Relaxed structures: NbP

Biaxial strain was applied to NbP in the (001) plane. Positive strain is tensile. The atoms and the rest of the lattice relaxed, so that the only stress is the imposed one.

NbP (I41md), -0.5% biaxial strain in the (001) plane, relaxed in PBEsol (VASP):
{"group": "I4_1md", "cell": {"a": 3.302, "c": 11.355}, "sites": [["Nb", "4a", 0, 0, 0.5001], ["P", "4a", 0, 0, 0.9173]]}

NbP (I41md), +0.5% biaxial strain in the (001) plane, relaxed in PBEsol (VASP):
{"group": "I4_1md", "cell": {"a": 3.335, "c": 11.223}, "sites": [["Nb", "4a", 0, 0, 0.4995], ["P", "4a", 0, 0, 0.9178]]}

NbP (I41md), +1% biaxial strain in the (001) plane, other dimensions held, relaxed in PBEsol (VASP):
{"group": "I4_1md", "cell": {"a": 3.352, "c": 11.285}, "sites": [["Nb", "4a", 0, 0, 0.4996], ["P", "4a", 0, 0, 0.9178]]}
